Relaxed structures: Nb2CN

One point defect at a time was put into Nb2CN: C vacancy; N vacancy; C-on-N antisite. The perfect cell has 28 atoms. Its lattice was held, and the atoms relaxed.

A neutral C vacancy in Nb2CN (R-3m), 28-atom cell, relaxed in r2SCAN (VASP):
{"group": "R-3", "cell": {"a": 8.333, "c": 15.468}, "sites": [["C", "18f", 0.047, 0.8101, 0.6662], ["N", "3b", 0, 0, 0.5], ["N", "18f", 0.0473, 0.8078, 0.168], ["Nb", "6c", 0, 0, 0.2543], ["Nb", "18f", 0.0454, 0.805, 0.411], ["Nb", "18f", 0.0468, 0.8167, 0.9219]]}

A neutral N vacancy in Nb2CN (R-3m), 28-atom cell, relaxed in r2SCAN (VASP):
{"group": "R-3", "cell": {"a": 8.333, "c": 15.468}, "sites": [["C", "3b", 0, 0, 0.5], ["C", "18f", 0.0468, 0.8099, 0.1647], ["N", "18f", 0.047, 0.8101, 0.6667], ["Nb", "6c", 0, 0, 0.2418], ["Nb", "18f", 0.0492, 0.811, 0.4231], ["Nb", "18f", 0.05, 0.8044, 0.9126]]}

A neutral C-on-N antisite in Nb2CN (R-3m), 28-atom cell, relaxed in r2SCAN (VASP):
{"group": "R-3", "cell": {"a": 8.333, "c": 15.468}, "sites": [["C", "3a", 0, 0, 0], ["C", "3b", 0, 0, 0.5], ["C", "18f", 0.0471, 0.8087, 0.167], ["N", "18f", 0.0459, 0.8099, 0.6667], ["Nb", "6c", 0, 0, 0.2428], ["Nb", "18f", 0.0469, 0.8088, 0.4235], ["Nb", "18f", 0.0474, 0.8128, 0.9125]]}

A neutral C-on-N antisite in Nb2CN (R-3m), 28-atom cell, relaxed in PBEsol (VASP):
{"group": "R-3", "cell": {"a": 8.271, "c": 15.347}, "sites": [["C", "3a", 0, 0, 0], ["C", "3b", 0, 0, 0.5], ["C", "18f", 0.0471, 0.809, 0.1669], ["N", "18f", 0.0457, 0.8097, 0.6667], ["Nb", "6c", 0, 0, 0.2437], ["Nb", "18f", 0.0467, 0.8088, 0.4227], ["Nb", "18f", 0.0473, 0.8122, 0.9132]]}
